Relaxed structures: WMo3N4

In WMo3N4, every Mo atom was replaced by Al or Ta. Each began in the structure of WMo3N4, and the atoms and the lattice relaxed within its symmetry.

WTa3N4 (P2/m), held on the lattice of WMo3N4, relaxed in PBE (VASP):
{"group": "P2/m", "cell": {"a": 4.95, "b": 2.86, "c": 5.719, "beta": 90.03}, "sites": [["N", "2m", 0.3322, 0, 0.749], ["N", "2n", 0.1647, 0.5, 0.2518], ["Ta", "1a", 0, 0, 0], ["Ta", "1e", 0.5, 0.5, 0], ["Ta", "1h", 0.5, 0.5, 0.5], ["W", "1c", 0, 0, 0.5]]}
